Relaxed structures: ScN

In ScN, one Sc atom in 16 was replaced by Nb or Mo. All runs used one cell of 32 atoms, in which the atoms and the lattice relaxed.

ScN (Fm-3m), relaxed in r2SCAN+rVV10 (our DFT code):
{"group": "Fm-3m", "cell": {"a": 4.489}, "sites": [["N", "4b", 0, 0, 0.5], ["Sc", "4a", 0, 0, 0]]}

Nb substituting for Sc in ScN (Fm-3m), 1 in 16, relaxed in r2SCAN (our DFT code):
{"group": "Im-3m", "cell": {"a": 8.968}, "sites": [["N", "8c", 0.25, 0.25, 0.25], ["N", "12d", 0, 0.25, 0.5], ["N", "12e", 0, 0, 0.2426], ["Nb", "2a", 0, 0, 0], ["Sc", "6b", 0, 0, 0.5], ["Sc", "24h", 0, 0.2508, 0.2508]]}

Nb substituting for Sc in ScN (Fm-3m), 1 in 16, relaxed in PBEsol (our DFT code):
{"group": "Im-3m", "cell": {"a": 8.904}, "sites": [["N", "8c", 0.25, 0.25, 0.25], ["N", "12d", 0, 0.25, 0.5], ["N", "12e", 0, 0, 0.2429], ["Nb", "2a", 0, 0, 0], ["Sc", "6b", 0, 0, 0.5], ["Sc", "24h", 0, 0.2508, 0.2508]]}

Nb substituting for Sc in ScN (Fm-3m), 1 in 16, relaxed in r2SCAN-L (VASP):
{"group": "Im-3m", "cell": {"a": 8.969}, "sites": [["N", "8c", 0.25, 0.25, 0.25], ["N", "12d", 0, 0.25, 0.5], ["N", "12e", 0, 0, 0.2431], ["Nb", "2a", 0, 0, 0], ["Sc", "6b", 0, 0, 0.5], ["Sc", "24h", 0, 0.2508, 0.2508]]}

Nb substituting for Sc in ScN (Fm-3m), 1 in 16, relaxed in r2SCAN+rVV10 (our DFT code):
{"group": "Im-3m", "cell": {"a": 8.95}, "sites": [["N", "8c", 0.25, 0.25, 0.25], ["N", "12d", 0, 0.25, 0.5], ["N", "12e", 0, 0, 0.2428], ["Nb", "2a", 0, 0, 0], ["Sc", "6b", 0, 0, 0.5], ["Sc", "24h", 0, 0.2508, 0.2508]]}

Nb substituting for Sc in ScN (Fm-3m), 1 in 16, relaxed in HSE06 (VASP):
{"group": "Im-3m", "cell": {"a": 8.962}, "sites": [["N", "8c", 0.25, 0.25, 0.25], ["N", "12d", 0, 0.25, 0.5], ["N", "12e", 0, 0, 0.2418], ["Nb", "2a", 0, 0, 0], ["Sc", "6b", 0, 0, 0.5], ["Sc", "24h", 0, 0.2505, 0.2505]]}

Mo substituting for Sc in ScN (Fm-3m), 1 in 16, relaxed in r2SCAN (our DFT code):
{"group": "Im-3m", "cell": {"a": 8.95}, "sites": [["Mo", "2a", 0, 0, 0], ["N", "8c", 0.25, 0.25, 0.25], ["N", "12d", 0, 0.25, 0.5], ["N", "12e", 0, 0, 0.2436], ["Sc", "6b", 0, 0, 0.5], ["Sc", "24h", 0, 0.2499, 0.2499]]}

Mo substituting for Sc in ScN (Fm-3m), 1 in 16, relaxed in PBEsol (our DFT code):
{"group": "Im-3m", "cell": {"a": 8.885}, "sites": [["Mo", "2a", 0, 0, 0], ["N", "8c", 0.25, 0.25, 0.25], ["N", "12d", 0, 0.25, 0.5], ["N", "12e", 0, 0, 0.2429], ["Sc", "6b", 0, 0, 0.5], ["Sc", "24h", 0, 0.25, 0.25]]}

Mo substituting for Sc in ScN (Fm-3m), 1 in 16, relaxed in r2SCAN-L (VASP):
{"group": "Im-3m", "cell": {"a": 8.953}, "sites": [["Mo", "2a", 0, 0, 0], ["N", "8c", 0.25, 0.25, 0.25], ["N", "12d", 0, 0.25, 0.5], ["N", "12e", 0, 0, 0.2443], ["Sc", "6b", 0, 0, 0.5], ["Sc", "24h", 0, 0.25, 0.25]]}

Mo substituting for Sc in ScN (Fm-3m), 1 in 16, relaxed in r2SCAN+rVV10 (our DFT code):
{"group": "Im-3m", "cell": {"a": 8.931}, "sites": [["Mo", "2a", 0, 0, 0], ["N", "8c", 0.25, 0.25, 0.25], ["N", "12d", 0, 0.25, 0.5], ["N", "12e", 0, 0, 0.2436], ["Sc", "6b", 0, 0, 0.5], ["Sc", "24h", 0, 0.2499, 0.2499]]}

Mo substituting for Sc in ScN (Fm-3m), 1 in 16, relaxed in HSE06 (our DFT code):
{"group": "Im-3m", "cell": {"a": 8.923}, "sites": [["Mo", "2a", 0, 0, 0], ["N", "8c", 0.25, 0.25, 0.25], ["N", "12d", 0, 0.25, 0.5], ["N", "12e", 0, 0, 0.2426], ["Sc", "6b", 0, 0, 0.5], ["Sc", "24h", 0, 0.2499, 0.2499]]}
